Computed properties of BeHg4STe4 (Imm2)

BeHg4STe4 was modelled from MgHg4STe4 (Imm2; itself made from MgHg4Te5 by substitution) by replacing Mg by Be.

Method
r2SCAN: meta-GGA DFT (our DFT code), gave the structure
HSE06: hybrid DFT (our DFT code), at the r2SCAN geometry
PBEsol: plane-wave DFT (our DFT code), relaxed for itself
PET-OMat-S: machine-learned potential, relaxed for itself

Computing times, on virtual CPUs of a shared AMD EPYC server
Method | k-points | One run
r2SCAN (our DFT code) | 6×6×6 | 2.4 min on 1 CPU
PBEsol (our DFT code) | 6×6×6 | 92 s on 1 CPU
LAK (VASP) | 6×6×6 | not given
HSE06 (our DFT code) | 3×3×3 | 1.7 min on 2 CPUs
PET-OMat-S | n/a | under 1 s on 1 CPU
One run is the wall time to compute the 10-atom cell from scratch, at fixed geometry with those k-points, plus any analysis of its bands, orbitals and charges, which differs between methods.

A machine-learned potential finds that this structure, once disturbed, distorts and gains at least 38 meV per atom. Spin-orbit coupling is left out of the properties listed below, though the crystal holds Hg and Te. The formation energy's elemental references include the S8 molecule.

Structure
The crystal is orthorhombic (Imm2). Its primitive cell in POSCAR format:
BeHg4STe4
1.0
0 -4.3521 0
-4.4094 0 0
2.2047 -2.176 -15.9176
Be S Te Hg
1 1 4 4
Direct
0.4918 0.5082 0.0163
0.9634 0.5366 0.0732
0.7518 0.7482 0.4963
0.1408 0.3592 0.7184
0.5298 0.9702 0.9404
0.3628 0.1372 0.2745
0.9187 0.0813 0.1625
0.308 0.692 0.384
0.6969 0.3031 0.6062
0.0859 0.9141 0.8281

Be has 2 S at 2.36 and 2 Te at 2.51 Å.

Properties
Method | Band gap (eV) | Formation energy (eV/atom) | Volume per atom (Å³) | Highest TO phonon at Γ (cm⁻¹)
r2SCAN | 0.00 | −0.223 | 30.55 | n/a
HSE06 | 0.24 | n/a | n/a | n/a
PBEsol | 0.00 | −0.167 | 29.69 | 404
PET-OMat-S | n/a | −0.161 | 31.50 | 411

It has no band gap in r2SCAN.

Stability
At 0 K, PBEsol finds it unstable, with imaginary vibration at the zone centre (down to 150i cm⁻¹).